Computed properties of KNaTa2O6 (Fm-3m)

The starting structure is that of KTaO3 (Pm-3m), with 1/2 of the K replaced by Na in one ordered arrangement.

VASP relaxed the cell in HSE06, with PBE PAW potentials (O, Na_pv, K_sv, Ta_pv), a 520 eV cutoff, Gaussian smearing of 0.02 eV, 25% exact exchange screened at 0.2 1/Å, and energies, forces and stresses corrected to twice the k-points along each axis by r2SCAN's change. A copy was also relaxed with r2SCAN (VASP) and the machine-learned potential MACE-MPA-0+D3(BJ).

Computing times, on virtual CPUs of a shared AMD EPYC server
Method | k-points | One run
HSE06 (VASP) | 4×4×4 | not given
r2SCAN (VASP) | 5×5×5 | not given
SCAN (GPAW) | 5×5×5 | 4.7 min on 2 CPUs
MGGAC (VASP) | 5×5×5 | not given
r2SCANh (VASP) | 3×3×3 | not given
MACE-MPA-0+D3(BJ) | n/a | 1.2 s on 1 CPU
One run is the wall time to compute the 10-atom cell from scratch, at fixed geometry with those k-points, plus any analysis of its bands, orbitals and charges, which differs between methods. Semilocal runs correct the energies, forces and stresses of HSE06 (VASP) for a coarse k-mesh, and a single run's time leaves them out.

The crystal is cubic (Fm-3m). Its primitive cell in extended XYZ format, in Å:
10
Lattice="0 3.965 3.965 3.965 0 3.965 3.965 3.965 0" pbc="T T T"
O 1.982 3.965 1.982
O 1.982 1.982 3.965
O 3.965 1.982 1.982
O 1.982 0 1.982
O 1.982 1.982 0
O 0 1.982 1.982
Na 3.965 3.965 3.965
K 0 0 0
Ta 1.982 1.982 1.982
Ta 5.947 5.947 5.947

Ta has 6 O at 1.98 Å.

Property | HSE06 | r2SCAN | MACE-MPA-0+D3(BJ)
Band gap (eV) | 3.61 | 2.67 | n/a
Formation energy (eV/atom) | −2.756 | −2.927 | −2.861
Volume per atom (Å³) | 12.47 | 12.54 | 12.67
Bulk modulus (GPa) | n/a | n/a | 187
Harmonic-mean electron mass (m_e) | n/a | 0.419 | n/a
Shear modulus (GPa) | n/a | n/a | 111

In HSE06 the gap is direct; the valence edge is mainly O p; the conduction edge is mainly Ta d.

At 0 K, PBEsol in the program VASP finds a vibration that is very soft or unstable.